TiCu2Pt (P4mm)

This crystal was modelled from TiCu2Al (Pmm2; itself made from Al by substitution) by replacing Al by Pt.

r2SCAN: meta-GGA DFT (our DFT code), gave the structure
PBEsol: plane-wave DFT (our DFT code), relaxed for itself

Computing times, on virtual CPUs of a shared Intel Xeon server
Method | k-points | One run
r2SCAN (our DFT code) | 13×13×6 | 2.1 min on 1 CPU
PBEsol (our DFT code) | 13×13×6 | 57 s on 1 CPU
MS2 (VASP) | 13×13×6 | not given
TM (VASP) | 13×13×6 | not given
HSE06 (our DFT code) | 11×11×5 | 1.8 min on 4 CPUs
RPA@r2SCAN (VASP) | n/a | not given
One run is the wall time to compute the 4-atom cell from scratch, at fixed geometry with those k-points, plus any analysis of its bands, orbitals and charges, which differs between methods. The RPA's time for a cell covers about twenty starts of its program, on the primitive cell and several k-meshes, which count as one run.

The plasma energy is the unscreened one, from the bands' slopes on the Fermi surface, which was sampled on a fine grid of its own, and not on the k-mesh. It is not the plasmon's energy, which is shifted by transitions between bands. Among metals that have been measured, Drude fits to optical data mostly come within 10% of such values for simple and noble metals. They are up to about 40% lower for transition metals and their compounds, and lower still for strongly correlated ones. The mean over directions is a root mean square. Spin-orbit coupling can matter with Pt: in tests on metals with 5d elements, it lowered the plasma energy by 5% typically and 17% at most. The product ρλ of resistivity and mean free path follows from the Fermi surface alone, which was sampled on a fine grid of its own, and not on the k-mesh. It assumes one mean free path λ for all electrons, and gives neither ρ nor λ by itself. The smaller it is, the less resistivity a thin film's or wire's surfaces add. As a guide to real films it is rough: among metals that have been measured, fits to resistivity against thickness match it for some, and are larger for most, at times tenfold. The mean over directions is a harmonic one, and can be far from the value in any one direction: here the values in the basal plane and along c differ by a factor of up to 1.6. Spin-orbit coupling can matter with Pt: in tests on W and Pt, it raised ρλ by 10 to 25%.

Tetragonal, P4mm (No. 99), with a = 2.821 Å, c = 6.833 Å
Pt 1b (1/2, 1/2, 0.760)
Ti 1a (0, 0, 0.493)
Cu 1a (0, 0, 0.018), 1b (1/2, 1/2, 0.230)

At 0 K, PBEsol finds an imaginary vibration in a supercell of 200 atoms, which may only come from too few k-points. The RPA's numerical error is about 5 meV per atom in a crystal with a clear gap and 15 in one without, or at times three times that, so it doesn't resolve smaller differences. In RPA@r2SCAN (VASP), at the r2SCAN geometry, this crystal's formation energy from the elements is −0.317 eV/atom.

Method | Formation energy (eV/atom) | Volume per atom (Å³) | Drude plasma energy (mean over directions), in eV | Resistivity times mean free path, ρλ (mean over directions), in 10⁻¹⁶ Ω m²
r2SCAN | −0.330 | 13.60 | 4.51 | 9.7
PBEsol | −0.314 | 13.36 | 4.61 | 9.5

It has no band gap in r2SCAN. It has none in HSE06 either.